CdMn2O4 (Fddd)

CdMn2O4 was built from CaMn2O4 (I41/amd) by replacing Ca by Cd.

PBE: plane-wave DFT (VASP), gave the structure
HSEsol: hybrid DFT (VASP), at the PBE geometry

Computing times, on virtual CPUs of a shared server
Method | k-points | One run
PBE (VASP) | 5×5×5 | 4.8 min on 8 CPUs
revTPSS (VASP) | 5×5×5 | 10 min on 12 CPUs
HSEsol (VASP) | 3×3×3 | 35 min on 16 CPUs
One run is the wall time to compute the 14-atom cell from scratch, at fixed geometry with those k-points, plus any analysis of its bands, orbitals and charges, which differs between methods.

The cell's proportions changed by 35% as it relaxed. The HSEsol k-mesh misses a band edge, which was reached by a step of 0.36 eV along the PBE bands. The formation energy's elemental references include antiferromagnetic fcc Mn. In PBE, the conduction edge lies off the points of symmetry and was only roughly located, which at times puts the electron mass 10% or more off. Bulk CdMn2O4 was computed with one antiparallel order, which can lower its symmetry. At its relaxed geometry under PBE, the parallel order ends about 100 meV per magnetic atom higher, and no other order was tried.

Orthorhombic, Fddd (No. 70, origin choice 1), with a = 8.217 Å, b = 8.350 Å, c = 10.080 Å
O 32h (0.108, 0.106, 0.3903)
Cd 8a (0, 0, 0)
Mn 16d (0.125, 0.125, 0.6250)

Mn has 6 O at 1.93 to 2.38 Å; Cd has 4 O at 2.19 Å.

Band gap (eV): PBE gives 0.90, HSEsol gives 2.85
Formation energy (eV/atom): PBE gives −1.532
Volume per atom (Å³): PBE gives 12.35
Harmonic-mean electron mass (m_e): PBE gives 0.927

In PBE the gap is indirect; the valence edge is mainly Mn d and O p; the conduction edge is mainly Mn d and O p.

The machine-learned potential MACE-MPA-0 relaxes the crystal into a higher symmetry, or very nearly so.